Relaxed structures: WSnSe4

Biaxial strain was applied to WSnSe4 in the (0001) plane. Positive strain is tensile. The atoms and the rest of the lattice relaxed, so that the only stress is the imposed one.

WSnSe4 (P-6m2), relaxed in LDA (SIESTA):
{"group": "P-6m2", "cell": {"a": 3.464, "c": 12.547}, "sites": [["Se", "2g", 0, 0, 0.3711], ["Se", "2h", "1/3", "2/3", 0.1459], ["Sn", "1a", 0, 0, 0], ["W", "1d", "1/3", "2/3", 0.5]]}

WSnSe4 (P-6m2), -2.4% biaxial strain in the (0001) plane, relaxed in rev-vdW-DF2 (VASP):
{"group": "P-6m2", "cell": {"a": 3.424, "c": 13.486}, "sites": [["Se", "2g", 0, 0, 0.3782], ["Se", "2h", "1/3", "2/3", 0.1434], ["Sn", "1a", 0, 0, 0], ["W", "1d", "1/3", "2/3", 0.5]]}

WSnSe4 (P-6m2), -2.4% biaxial strain in the (0001) plane, relaxed in LDA (SIESTA):
{"group": "P-6m2", "cell": {"a": 3.381, "c": 13.103}, "sites": [["Se", "2g", 0, 0, 0.3744], ["Se", "2h", "1/3", "2/3", 0.1497], ["Sn", "1a", 0, 0, 0], ["W", "1d", "1/3", "2/3", 0.5]]}

WSnSe4 (P-6m2), -1.2% biaxial strain in the (0001) plane, relaxed in rev-vdW-DF2 (VASP):
{"group": "P-6m2", "cell": {"a": 3.466, "c": 13.134}, "sites": [["Se", "2g", 0, 0, 0.3759], ["Se", "2h", "1/3", "2/3", 0.1405], ["Sn", "1a", 0, 0, 0], ["W", "1d", "1/3", "2/3", 0.5]]}

WSnSe4 (P-6m2), -1.2% biaxial strain in the (0001) plane, relaxed in LDA (SIESTA):
{"group": "P-6m2", "cell": {"a": 3.423, "c": 12.693}, "sites": [["Se", "2g", 0, 0, 0.3714], ["Se", "2h", "1/3", "2/3", 0.1464], ["Sn", "1a", 0, 0, 0], ["W", "1d", "1/3", "2/3", 0.5]]}

WSnSe4 (P-6m2), +1.2% biaxial strain in the (0001) plane, relaxed in rev-vdW-DF2 (VASP):
{"group": "P-6m2", "cell": {"a": 3.55, "c": 12.822}, "sites": [["Se", "2g", 0, 0, 0.375], ["Se", "2h", "1/3", "2/3", 0.1401], ["Sn", "1a", 0, 0, 0], ["W", "1d", "1/3", "2/3", 0.5]]}

WSnSe4 (P-6m2), +1.2% biaxial strain in the (0001) plane, relaxed in LDA (SIESTA):
{"group": "P-6m2", "cell": {"a": 3.506, "c": 12.352}, "sites": [["Se", "2g", 0, 0, 0.3701], ["Se", "2h", "1/3", "2/3", 0.1459], ["Sn", "1a", 0, 0, 0], ["W", "1d", "1/3", "2/3", 0.5]]}

WSnSe4 (P-6m2), +2.4% biaxial strain in the (0001) plane, relaxed in rev-vdW-DF2 (VASP):
{"group": "P-6m2", "cell": {"a": 3.592, "c": 12.662}, "sites": [["Se", "2g", 0, 0, 0.3744], ["Se", "2h", "1/3", "2/3", 0.1402], ["Sn", "1a", 0, 0, 0], ["W", "1d", "1/3", "2/3", 0.5]]}

WSnSe4 (P-6m2), +2.4% biaxial strain in the (0001) plane, relaxed in LDA (SIESTA):
{"group": "P-6m2", "cell": {"a": 3.547, "c": 12.185}, "sites": [["Se", "2g", 0, 0, 0.3694], ["Se", "2h", "1/3", "2/3", 0.146], ["Sn", "1a", 0, 0, 0], ["W", "1d", "1/3", "2/3", 0.5]]}

WSnSe4 (P-6m2), +2.4% biaxial strain in the (0001) plane, other dimensions held, relaxed in rev-vdW-DF2 (VASP):
{"group": "P-6m2", "cell": {"a": 3.592, "c": 13.003}, "sites": [["Se", "2g", 0, 0, 0.3775], ["Se", "2h", "1/3", "2/3", 0.1372], ["Sn", "1a", 0, 0, 0], ["W", "1d", "1/3", "2/3", 0.5]]}

WSnSe4 (P-6m2), +2.4% biaxial strain in the (0001) plane, other dimensions held, relaxed in LDA (SIESTA):
{"group": "P-6m2", "cell": {"a": 3.547, "c": 12.546}, "sites": [["Se", "2g", 0, 0, 0.3728], ["Se", "2h", "1/3", "2/3", 0.1429], ["Sn", "1a", 0, 0, 0], ["W", "1d", "1/3", "2/3", 0.5]]}
